B2Al4N5As (P3m1)

This crystal was modelled from Ga2Al4P5As (P3m1; itself made from AlP by substitution) by replacing Ga by B, then replacing P by N.

How was it computed?
The geometry is from r2SCAN (our DFT code, 500 eV cutoff) under symmetry constraints. Values from the hybrid HSE06 (our DFT code) and PBEsol (our DFT code) follow a separate relaxation.

Computing times, on virtual CPUs of a shared AMD EPYC server
Method | k-points | One run
r2SCAN (our DFT code) | 12×12×2 | 38 s on 1 CPU
PBEsol (our DFT code) | 12×12×2 | 44 s on 1 CPU
r2SCAN+D3(BJ) (GPAW) | 12×12×2 | not given
HSE06 (our DFT code) | 11×11×2 | 46 s on 4 CPUs
One run is the wall time to compute the 12-atom cell from scratch, at fixed geometry with those k-points, plus any analysis of its bands, orbitals and charges, which differs between methods.

An atom moved by 1.3 Å as the cell relaxed, so its bonds may not be those that it was built with. A machine-learned potential finds that this structure, once disturbed, distorts and gains at least 20 meV per atom. HSE06 tends to make a metal's bands too wide and its moments too large, so a GGA is often nearer to measurement. The density of states is a broadened average over interpolated bands, and can be 20% or more from the value at the Fermi level itself.

Where are the atoms?
The crystal is trigonal (P3m1). Its primitive cell in POSCAR format:
B2Al4N5As
1.0
-1.4455 2.5037 0
-1.4455 -2.5037 0
0 0 17.8167
Al N B As
4 5 2 1
Direct
0.3333 0.6667 0.1325
0.6667 0.3333 0.2772
0 0 0.4224
0.6667 0.3333 0.8722
0.3333 0.6667 0.0264
0.6667 0.3333 0.1722
0 0 0.3165
0.6667 0.3333 0.7658
0 0 0.9111
0 0 0.997
0.3333 0.6667 0.7384
0.3333 0.6667 0.6183

What does the calculation predict?
Property | Method and value
Formation energy (eV/atom) | r2SCAN gives −0.867, HSE06 gives −0.784, PBEsol gives −0.806
Volume per atom (Å³) | r2SCAN gives 10.75, HSE06 gives 10.55, PBEsol gives 10.47
Density of states within 0.4 eV of E_F (states/eV per atom) | r2SCAN gives 0.07, HSE06 gives 0.06, PBEsol gives 0.08
Highest phonon at Γ (cm⁻¹) | r2SCAN gives 1118, HSE06 gives 1139, PBEsol gives 1096

It has no band gap in r2SCAN, and the states at the Fermi level are mainly As p and Al p. It has none in HSE06 either.

What is known of its stability?
At 0 K, r2SCAN finds no imaginary vibration at the zone centre, though PBEsol finds it unstable against strain.